Relaxed structures: GaVGe2

In GaVGe2, every V atom was replaced by Nb or Ta. Each began in the structure of GaVGe2, and the atoms and the lattice relaxed within its symmetry.

GaNbGe2 (P63mc), unstable to distortion according to a learned potential, relaxed in PBE:
{"group": "P6_3mc", "cell": {"a": 4.137, "c": 10.635}, "sites": [["Ga", "2a", 0, 0, 0.1649], ["Ge", "2a", 0, 0, 0.4222], ["Ge", "2b", "1/3", "2/3", 0.2602], ["Nb", "2b", "1/3", "2/3", 0.5287]]}

GaNbGe2 (P63mc), held on the lattice of GaVGe2, relaxed in PBE:
{"group": "P6_3mc", "cell": {"a": 3.992, "c": 10.76}, "sites": [["Ga", "2a", 0, 0, 0.1647], ["Ge", "2a", 0, 0, 0.4178], ["Ge", "2b", "1/3", "2/3", 0.2652], ["Nb", "2b", "1/3", "2/3", 0.5283]]}
